Orthorhombic CdGeAs2 from first principles

CdGeAs2 was built from CdGeAs2 (I-42d) by rearranging the Ge and Cd atoms into a pattern of space group Amm2.

PBE: plane-wave DFT, gave the structure
SevenNet-l3i5: machine-learned potential, relaxed for itself

Computing times, on virtual CPUs of a shared Intel Xeon (Granite Rapids) server
Method | k-points | One run
PBE | 5×5×4 | 3.6 min on 2 CPUs
r2SCAN | 5×5×4 | 4.2 min on 2 CPUs
SevenNet-l3i5 | n/a | under 1 s on 1 CPU
One run is the wall time to compute the 16-atom cell from scratch, at fixed geometry with those k-points, plus any analysis of its bands, orbitals and charges, which differs between methods.

The density of states is a broadened average over interpolated bands, and can be 20% or more from the value at the Fermi level itself.

{"space_group": "Amm2 (No. 38)", "abc_angstrom": [8.482, 8.387, 12.081], "angles": [90, 90, 90], "sites": [["Ge", "4c", 0.246, 0, 0.006], ["Cd", "4c", 0.2391, 0, 0.4958], ["Ge", "4d", 0, 0.2337, 0.2386], ["Cd", "4e", 0.5, 0.2353, 0.2563], ["As", "8f", 0.2418, 0.2452, 0.1243], ["As", "2a", 0, 0, 0.361], ["As", "2b", 0.5, 0, 0.8915], ["As", "2a", 0, 0, 0.8652], ["As", "2b", 0.5, 0, 0.3914]]}

At 0 K, SevenNet-l3i5 finds no imaginary vibration at the zone centre. In PBE another ordering, of space group Fdd2, lies 84 meV/atom lower.

Formation energy (eV/atom): PBE gives −0.011, SevenNet-l3i5 gives −0.032
Volume per atom (Å³): PBE gives 26.86, SevenNet-l3i5 gives 26.98
Bulk modulus (GPa): SevenNet-l3i5 gives 46
Density of states within 0.4 eV of E_F (states/eV per atom): PBE gives 0.29

It has no band gap in PBE.

A sample of this composition has been made, with a cell that fits I-42d (Kilanski et al., 2014).